CaCo2N2 (I4/mcm)

This crystal was modelled from SrCo2N2 (I4/mcm) by replacing Sr by Ca.

The geometry is from r2SCAN (our DFT code, 500 eV cutoff) under symmetry constraints. Values from the hybrid HSE06 (our DFT code), PBEsol (our DFT code) and the machine-learned potential PET-OMat-S follow a separate relaxation.

Computing times, on virtual CPUs of a shared Intel Xeon server
Method | k-points | One run
r2SCAN (our DFT code) | 6×6×6 | 59 s on 1 CPU
PBEsol (our DFT code) | 6×6×6 | 51 s on 1 CPU
r2SCAN+rVV10 (our DFT code) | 6×6×6 | 39 s on 1 CPU
HSE06 (our DFT code) | 3×3×3 | 50 s on 1 CPU
HSEsol (our DFT code) | 3×3×3 | 46 s on 1 CPU
PET-OMat-S | n/a | under 1 s on 1 CPU
PBEsol+DMFT (w2dynamics) | 8×8×8 | not given
One run is the wall time to compute the 10-atom cell from scratch, at fixed geometry with those k-points, plus any analysis of its bands, orbitals and charges, which differs between methods. Semilocal runs correct the energies, forces and stresses of HSE06 (our DFT code) and HSEsol (our DFT code) for a coarse k-mesh, and a single run's time leaves them out. DMFT's k-points and times are for primitive cells, which can have fewer atoms, and one run covers its bands and all the iterations of its loop.

A machine-learned potential finds that this structure, once disturbed, distorts and gains at least 43 meV per atom. The properties listed below are for a state with no moment on Co.

Property | r2SCAN | HSE06 | PBEsol | PET-OMat-S
Formation energy (eV/atom) | −0.313 | 0.032 | −0.417 | −0.362
Volume per atom (Å³) | 13.70 | 13.57 | 13.52 | 14.32

It has no band gap in r2SCAN. It has none in HSE06 or HSEsol either. Local-orbital WC in the program SIESTA disagrees on the formation energy, giving −0.554 eV/atom. Dynamical mean-field theory (PBEsol+DMFT in w2dynamics; U = 8.1 eV and J = 0.88 eV on Co d; a static U of 6 eV on N p) describes the paramagnet at 600 K. Such results depend on U and J, and some true Mott insulators stay metals. The paramagnet is a Fermi liquid. It has a mass enhancement of 1.3 and no large unscreened d moment.

At 0 K, r2SCAN finds it unstable against strain.

The crystal is tetragonal (I4/mcm). Its primitive cell in fractional coordinates:
a, b, c = 5.71, 5.71, 5.71 Å; α, β, γ = 116.97°, 116.97°, 95.33°
N 0.3361 0.8361 0.1722
N 0.6639 0.1639 0.8278
N 0.8361 0.6639 0.5
N 0.1639 0.3361 0.5
Co 0.1331 0.6331 0.7663
Co 0.8669 0.3669 0.2337
Co 0.6331 0.8669 0.5
Co 0.3669 0.1331 0.5
Ca 0.75 0.75 0
Ca 0.25 0.25 0